Relaxed structures: BaPtGa3

One point defect at a time was put into BaPtGa3: Ga vacancy (4-fold site); Pt vacancy; Ga-on-Pt antisite. The perfect cell has 25 atoms. Its lattice was held, and the atoms relaxed.

BaPtGa3 (I4mm), relaxed in PBEsol:
{"group": "I4mm", "cell": {"a": 4.473, "c": 10.621}, "sites": [["Ba", "2a", 0, 0, 0.9998], ["Ga", "2a", 0, 0, 0.3945], ["Ga", "4b", 0, 0.5, 0.2493], ["Pt", "2a", 0, 0, 0.6333]]}

A neutral Ga vacancy (4-fold site) in BaPtGa3 (I4mm), 25-atom cell, relaxed in r2SCAN:
24
Lattice="6.7683 2.2561 -5.3565 2.2561 -6.7683 -5.3565 -2.2561 6.7683 -5.3565" pbc="T T T"
Ga 6.789 0.151 -13.441
Ga 4.512 2.256 -13.384
Ba 4.552 0.097 -10.592
Ba 4.472 4.416 -10.592
Ga 2.256 -2.256 -9.624
Ga 6.709 -2.294 -9.589
Ga 2.315 6.806 -9.589
Ga 2.042 2.215 -9.484
Ga 4.492 -2.407 -8.084
Ga 6.765 -0.095 -7.998
Ga 2.251 -0.048 -8.039
Ga -0.169 2.243 -8.021
Ga 2.259 4.607 -7.998
Pt 4.509 -0.227 -6.78
Pt 0 4.512 -6.798
Pt 4.515 4.739 -6.78
Pt 4.51 -4.551 -6.73
Pt 0.002 0.039 -6.73
Ba 2.357 2.26 -5.568
Ba 6.668 2.252 -5.568
Ba 2.256 -2.256 -5.347
Ga 0.214 0.041 -4.128
Ga 2.425 0.013 -2.664
Ga 0.005 2.304 -2.682

A neutral Ga vacancy (4-fold site) in BaPtGa3 (I4mm), 25-atom cell, relaxed in PBEsol:
24
Lattice="6.7101 2.2367 -5.3103 2.2367 -6.7101 -5.3103 -2.2367 6.7101 -5.3103" pbc="T T T"
Ga 6.724 0.131 -13.32
Ga 4.473 2.237 -13.257
Ba 4.51 0.072 -10.516
Ba 4.437 4.401 -10.516
Ga 6.666 -2.271 -9.514
Ga 2.237 -2.237 -9.546
Ga 2.281 6.745 -9.514
Ga 2.054 2.205 -9.419
Ga 4.459 -2.367 -8.009
Ga 2.23 -0.036 -7.965
Ga 6.701 -0.07 -7.94
Ga -0.145 2.221 -7.945
Ga 2.246 4.544 -7.94
Pt 4.473 -4.505 -6.661
Pt 4.466 -0.187 -6.723
Pt 0 0.031 -6.661
Pt 0 4.473 -6.739
Pt 4.48 4.661 -6.723
Ba 2.334 2.241 -5.497
Ba 6.613 2.232 -5.497
Ba 2.237 -2.237 -5.304
Ga 0.182 0.032 -4.109
Ga 0.007 2.272 -2.655
Ga 2.382 0.015 -2.634

A neutral Pt vacancy in BaPtGa3 (I4mm), 25-atom cell, relaxed in r2SCAN:
{"group": "I4", "cell": {"a": 10.09, "c": 10.713}, "sites": [["Ba", "2a", 0, 0, 0.4027], ["Ba", "8c", 0.0918, 0.2897, 0.8972], ["Ga", "2a", 0, 0, 0.0453], ["Ga", "4b", 0, 0.5, 0.1469], ["Ga", "8c", 0.0959, 0.2996, 0.5038], ["Ga", "8c", 0.1045, 0.7915, 0.1586], ["Ga", "8c", 0.1082, 0.7906, 0.6394], ["Pt", "8c", 0.0993, 0.3034, 0.2662]]}

A neutral Pt vacancy in BaPtGa3 (I4mm), 25-atom cell, relaxed in PBEsol:
{"group": "I4", "cell": {"a": 10.003, "c": 10.621}, "sites": [["Ba", "2a", 0, 0, 0.3977], ["Ba", "8c", 0.0931, 0.2921, 0.8995], ["Ga", "2a", 0, 0, 0.0406], ["Ga", "4b", 0, 0.5, 0.1471], ["Ga", "8c", 0.0969, 0.2994, 0.5025], ["Ga", "8c", 0.1033, 0.7987, 0.6428], ["Ga", "8c", 0.1037, 0.7902, 0.1573], ["Pt", "8c", 0.1024, 0.3038, 0.2655]]}

A neutral Ga-on-Pt antisite in BaPtGa3 (I4mm), 25-atom cell, relaxed in r2SCAN:
{"group": "I4", "cell": {"a": 10.09, "c": 10.713}, "sites": [["Ba", "2a", 0, 0, 0.3958], ["Ba", "8c", 0.0993, 0.2994, 0.9007], ["Ga", "2a", 0, 0, 0.0216], ["Ga", "2a", 0, 0, 0.772], ["Ga", "4b", 0, 0.5, 0.15], ["Ga", "8c", 0.0999, 0.2988, 0.5041], ["Ga", "8c", 0.1018, 0.7961, 0.1531], ["Ga", "8c", 0.1019, 0.7963, 0.6472], ["Pt", "8c", 0.0999, 0.3016, 0.2649]]}

A neutral Ga-on-Pt antisite in BaPtGa3 (I4mm), 25-atom cell, relaxed in PBEsol:
{"group": "I4", "cell": {"a": 10.003, "c": 10.621}, "sites": [["Ba", "2a", 0, 0, 0.3948], ["Ba", "8c", 0.0993, 0.2998, 0.9013], ["Ga", "2a", 0, 0, 0.0207], ["Ga", "2a", 0, 0, 0.7743], ["Ga", "4b", 0, 0.5, 0.1498], ["Ga", "8c", 0.1001, 0.2987, 0.5032], ["Ga", "8c", 0.1011, 0.7976, 0.6474], ["Ga", "8c", 0.1019, 0.7956, 0.1527], ["Pt", "8c", 0.1003, 0.3016, 0.2654]]}
